Relaxed structures: MnCoPdNi

Films of MnCoPdNi with (110) faces were cut to different thicknesses. Each has the bulk's composition, and bare surfaces. Indices refer to the conventional cell of the ordered crystal (Pmm2). The in-plane lattice was held at the bulk's, and all atoms relaxed.

MnCoPdNi (Pmm2), spin-polarized, relaxed in PBE (VASP):
{"group": "Pmm2", "cell": {"a": 2.68, "b": 3.613, "c": 5.297}, "sites": [["Co", "1a", 0, 0, 0.0215], ["Mn", "1a", 0, 0, 0.4846], ["Ni", "1d", 0.5, 0.5, 0.2393], ["Pd", "1d", 0.5, 0.5, 0.7546]]}

MnCoPdNi (Pmm2), spin-polarized, relaxed in AM05 (SIESTA):
{"group": "Pmm2", "cell": {"a": 2.623, "b": 3.549, "c": 5.195}, "sites": [["Co", "1a", 0, 0, 0.0213], ["Mn", "1a", 0, 0, 0.4843], ["Ni", "1d", 0.5, 0.5, 0.2399], ["Pd", "1d", 0.5, 0.5, 0.7545]]}

The (110) surface of MnCoPdNi (Pmm2), 4.3 Å film, spin-polarized, relaxed in PBE (VASP):
8
Lattice="5.2973 0 0 0 4.4982 0 0 0 15.1532" pbc="T T F"
Mn 2.706 2.947 6.448
Pd 1.332 0.703 6.451
Ni 4.028 0.653 6.572
Co 5.177 2.868 6.644
Co 5.177 1.328 8.509
Ni 4.028 3.544 8.581
Mn 2.706 1.249 8.705
Pd 1.332 3.494 8.702

The (110) surface of MnCoPdNi (Pmm2), 4.3 Å film, spin-polarized, relaxed in AM05 (SIESTA):
8
Lattice="5.1943 0 0 0 4.4138 0 0 0 15.1532" pbc="T T F"
Pd 1.299 0.683 6.467
Mn 2.658 2.893 6.484
Ni 3.945 0.643 6.596
Co 5.083 2.812 6.655
Co 5.083 1.305 8.498
Ni 3.945 3.475 8.557
Mn 2.658 1.224 8.67
Pd 1.299 3.435 8.687

The (110) surface of MnCoPdNi (Pmm2), 6.5 Å film, spin-polarized, relaxed in PBE (VASP):
12
Lattice="5.2973 0 0 0 4.4982 0 0 0 17.3065" pbc="T T F"
Mn 2.7 2.917 6.366
Pd 1.307 0.675 6.455
Ni 4.029 0.623 6.625
Co 5.144 2.818 6.66
Mn 2.732 1.298 8.653
Co 5.233 1.298 8.653
Pd 1.366 3.547 8.653
Ni 4.038 3.547 8.653
Co 5.144 4.277 10.646
Ni 4.029 1.974 10.681
Pd 1.307 1.922 10.851
Mn 2.7 4.177 10.941

The (110) surface of MnCoPdNi (Pmm2), 6.5 Å film, spin-polarized, relaxed in AM05 (SIESTA):
12
Lattice="5.1943 0 0 0 4.4138 0 0 0 17.3065" pbc="T T F"
Mn 2.65 2.859 6.415
Pd 1.278 0.659 6.495
Ni 3.945 0.61 6.673
Co 5.046 2.767 6.69
Mn 2.682 1.274 8.653
Co 5.139 1.274 8.653
Pd 1.338 3.481 8.653
Ni 3.961 3.481 8.653
Ni 3.945 1.938 10.634
Co 5.046 4.194 10.617
Pd 1.278 1.888 10.812
Mn 2.65 4.102 10.891

The (110) surface of MnCoPdNi (Pmm2), 8.6 Å film, spin-polarized, relaxed in PBE (VASP):
16
Lattice="5.2973 0 0 0 4.4982 0 0 0 19.4597" pbc="T T F"
Pd 1.301 0.657 6.445
Mn 2.695 2.909 6.357
Ni 4.031 0.587 6.628
Co 5.128 2.789 6.686
Mn 2.735 1.295 8.607
Pd 1.346 3.543 8.644
Co 5.214 1.29 8.655
Ni 4.037 3.54 8.697
Pd 1.346 1.952 10.815
Ni 4.037 1.955 10.763
Co 5.214 4.205 10.805
Mn 2.735 4.2 10.853
Ni 4.031 0.41 12.832
Co 5.128 2.706 12.774
Pd 1.301 0.34 13.015
Mn 2.695 2.586 13.103

The (110) surface of MnCoPdNi (Pmm2), 8.6 Å film, spin-polarized, relaxed in AM05 (SIESTA):
16
Lattice="5.1943 0 0 0 4.4138 0 0 0 19.4597" pbc="T T F"
Mn 2.643 2.85 6.434
Pd 1.271 0.641 6.506
Ni 3.943 0.575 6.696
Co 5.035 2.74 6.739
Mn 2.686 1.271 8.63
Co 5.117 1.272 8.671
Pd 1.319 3.481 8.669
Ni 3.959 3.476 8.723
Ni 3.959 1.916 10.737
Pd 1.319 1.911 10.791
Mn 2.686 4.121 10.83
Co 5.117 4.119 10.789
Co 5.035 2.652 12.721
Ni 3.943 0.403 12.764
Pd 1.271 0.337 12.954
Mn 2.643 2.542 13.025
